Computed properties of In3GaTe3Se (Cm)

The starting structure is that of InTe (I4/mcm), with 1/4 of the In replaced by Ga and 1/4 of the Te replaced by Se in one ordered arrangement.

The geometry is from r2SCAN (VASP, 450 eV cutoff) under symmetry constraints. Values from PBEsol (GPAW) and the machine-learned potential PET-OMat-S follow a separate relaxation.

Computing times, on virtual CPUs of a shared Intel Xeon server
Method | k-points | One run
r2SCAN (VASP) | 5×5×4 | not given
r2SCAN (GPAW) | 5×5×4 | 8.7 min on 8 CPUs
PBEsol (GPAW) | 5×5×4 | 3 min on 2 CPUs
LAK (VASP) | 5×5×4 | not given
PET-OMat-S | n/a | under 1 s on 1 CPU
One run is the wall time to compute the 8-atom cell from scratch, at fixed geometry with those k-points, plus any analysis of its bands, orbitals and charges, which differs between methods.

The crystal is monoclinic (Cm). Its primitive cell in extended XYZ format, in Å:
8
Lattice="3.4371 -6.0419 -0.0067 3.4371 6.0419 -0.0067 -3.4482 0 6.0525" pbc="T T T"
Ga 3.292 0 2.987
Se 4.822 0 1.079
In 0.54 2.899 6.028
In 0.54 -2.899 6.028
In -0.222 0 2.975
Te 1.653 -2.092 2.986
Te -2.023 0 5.139
Te 1.653 2.092 2.986

Ga has 1 Se at 2.45 and 3 Te at 2.65 to 2.66 Å.

Property | r2SCAN | PBEsol | PET-OMat-S
Formation energy (eV/atom) | −0.424 | −0.298 | −0.351
Bulk modulus (GPa) | n/a | n/a | 18

At 0 K, PBEsol finds it unstable, with imaginary vibration at the zone centre (down to 65i cm⁻¹).